Relaxed structures: PtSn

In PtSn, every Sn atom was replaced by Ge, Sb, Pb or Bi. Each began in the structure of PtSn, and the atoms and the lattice relaxed within its symmetry.

PtSn (P63/mmc), relaxed in WC (GPAW):
{"group": "P6_3/mmc", "cell": {"a": 4.127, "c": 5.456}, "sites": [["Pt", "2a", 0, 0, 0], ["Sn", "2d", "1/3", "2/3", 0.75]]}

PtBi (P63/mmc), held on the lattice of PtSn, relaxed in r2SCAN (VASP):
{"group": "P6_3/mmc", "cell": {"a": 4.138, "c": 5.483}, "sites": [["Bi", "2d", "1/3", "2/3", 0.75], ["Pt", "2a", 0, 0, 0]]}
